Relaxed structures: HfNbSnS6

The Nb and Sn atoms of HfNbSnS6 were arranged in different patterns on the sites that they share. All patterns used one cell of 18 atoms with 4 of these sites, and the atoms and the lattice relaxed.

HfNbSnS6 (P312), relaxed in rev-vdW-DF2 (VASP):
{"group": "P312", "cell": {"a": 6.305, "c": 5.71}, "sites": [["Hf", "1e", "2/3", "1/3", 0], ["Nb", "1a", 0, 0, 0], ["S", "6l", 0.3254, 0.0114, 0.2538], ["Sn", "1c", "1/3", "2/3", 0]]}

HfNbSnS6 (P-31c), relaxed in rev-vdW-DF2 (VASP):
{"group": "P-31c", "cell": {"a": 6.307, "c": 11.444}, "sites": [["Hf", "2a", 0, 0, 0.25], ["Nb", "2d", "1/3", "2/3", 0.75], ["S", "12i", 0.0193, 0.3414, 0.8765], ["Sn", "2c", "1/3", "2/3", 0.25]]}

HfNbSnS6 (P-31m), relaxed in rev-vdW-DF2 (VASP):
{"group": "P-31m", "cell": {"a": 6.156, "c": 11.716}, "sites": [["Hf", "1a", 0, 0, 0], ["Hf", "1b", 0, 0, 0.5], ["Nb", "2c", "1/3", "2/3", 0], ["S", "6k", 0, 0.3301, 0.6304], ["S", "6k", 0, 0.3385, 0.1255], ["Sn", "2d", "1/3", "2/3", 0.5]]}
